Relaxed structures: GaSb

In GaSb, a fraction x of the Sb atoms was replaced by P. Every composition used one cell of 8 atoms with 4 of these sites, and the atoms and the lattice relaxed.

Ga2SbP (P-4m2), relaxed in optB88-vdW (SIESTA):
{"group": "P-4m2", "cell": {"a": 4.165, "c": 5.921}, "sites": [["Ga", "2g", 0, 0.5, 0.2247], ["P", "1a", 0, 0, 0], ["Sb", "1c", 0.5, 0.5, 0.5]]}

Ga4SbP3 (P-43m), relaxed in PBE (GPAW):
{"group": "P-43m", "cell": {"a": 5.711}, "sites": [["Ga", "4e", 0.2383, 0.2383, 0.2383], ["P", "3d", 0, 0, 0.5], ["Sb", "1b", 0.5, 0.5, 0.5]]}

GaP (F-43m), relaxed in optB88-vdW (SIESTA):
{"group": "F-43m", "cell": {"a": 5.546}, "sites": [["Ga", "4a", 0, 0, 0], ["P", "4c", 0.25, 0.25, 0.25]]}
